Relaxed structures: ZnO

In ZnO, a fraction x of the Zn atoms was replaced by Mg. Every composition used one cell of 12 atoms with 6 of these sites, and the atoms and the lattice relaxed.

Mg2ZnO3 (Cmc21), relaxed in PBE (VASP):
{"group": "Cmc2_1", "cell": {"a": 9.881, "b": 5.703, "c": 5.21}, "sites": [["Mg", "8b", 0.1664, 0.3321, 0.0015], ["O", "4a", 0, 0.1685, 0.1156], ["O", "8b", 0.1685, 0.3362, 0.6182], ["Zn", "4a", 0, 0.1682, 0.5042]]}

Mg5ZnO6 (P31m), relaxed in PBE (VASP):
{"group": "P31m", "cell": {"a": 5.718, "c": 5.165}, "sites": [["Mg", "2b", "1/3", "2/3", 0.0021], ["Mg", "3c", 0, 0.333, 0.505], ["O", "1a", 0, 0, 0.6125], ["O", "2b", "1/3", "2/3", 0.6152], ["O", "3c", 0, 0.3369, 0.1172], ["Zn", "1a", 0, 0, 0.0044]]}
